Relaxed structures: HgSbP

In HgSbP, every Hg atom was replaced by Zn or Cd. Each began in the structure of HgSbP, and the atoms and the lattice relaxed within its symmetry.

HgSbP (R3m), relaxed in vdW-DF-C09 (SIESTA):
{"group": "R3m", "cell": {"a": 3.801, "c": 17.208}, "sites": [["Hg", "3a", 0, 0, 0.0136], ["P", "3a", 0, 0, 0.4603], ["Sb", "3a", 0, 0, 0.2178]]}

CdSbP (R3m), relaxed in vdW-DF-C09 (SIESTA):
{"group": "R3m", "cell": {"a": 3.795, "c": 16.845}, "sites": [["Cd", "3a", 0, 0, 0.0107], ["P", "3a", 0, 0, 0.5712], ["Sb", "3a", 0, 0, 0.8075]]}

ZnSbP (R3m), held on the lattice of HgSbP, relaxed in PBEsol (our DFT code):
{"group": "R3m", "cell": {"a": 3.766, "c": 17.969}, "sites": [["P", "3a", 0, 0, 0.5738], ["Sb", "3a", 0, 0, 0.8162], ["Zn", "3a", 0, 0, 0.9994]]}
